Crystal record: Fe2CoAu (P4/mmm)

The starting structure is that of NiMn (P4/mmm), with Mn replaced by Fe and Ni replaced by equal parts of Co and Au in one ordered arrangement.

Method
We optimised the atoms and lattice with plane-wave PBE in VASP, keeping the symmetry. For comparison we relaxed it with the machine-learned potential SevenNet-l3i5.

Computing times, on virtual CPUs of a shared server
Method | k-points | One run
PBE (VASP) | 12×12×7 | 2.3 min on 1 CPU
SevenNet-l3i5 | n/a | under 1 s on 1 CPU
One run is the wall time to compute the 4-atom cell from scratch, at fixed geometry with those k-points, plus any analysis of its bands, orbitals and charges, which differs between methods.

A machine-learned potential finds that this structure, once disturbed, distorts and gains at least 16 meV per atom. The density of states is a broadened average over interpolated bands, and can be 20% or more from the value at the Fermi level itself. The Fermi velocity is from interpolated bands, which at times puts it 10 to 20% too low. The spins were started parallel, and another order may lie lower.

Structure
data_Fe2CoAu
_symmetry_space_group_name_H-M 'P4/mmm'
_symmetry_Int_Tables_number 123
_cell_length_a 3.082
_cell_length_b 3.082
_cell_length_c 5.619
_cell_angle_alpha 90
_cell_angle_beta 90
_cell_angle_gamma 90
loop_
_atom_site_label
_atom_site_fract_x
_atom_site_fract_y
_atom_site_fract_z
Fe1 0 0 0.2131
Co1 0.5 0.5 0
Au1 0.5 0.5 0.5

Properties
Property | Method and value
Formation energy (eV/atom) | PBE gives 0.106, SevenNet-l3i5 gives 0.054
Spin moment per atom (μB) | PBE gives 1.81
Volume per atom (Å³) | PBE gives 13.34, SevenNet-l3i5 gives 13.51
Density of states at E_F (states/eV per atom) | PBE gives 0.97
Highest phonon at Γ (cm⁻¹) | PBE gives 238, SevenNet-l3i5 gives 343
Mean Fermi velocity (10⁵ m/s) | PBE gives 2.8

It has no band gap in PBE, and the states at the Fermi level are mainly Fe d.

Stability
At 0 K, PBE finds it unstable against strain. In PBE it is unstable against its elements.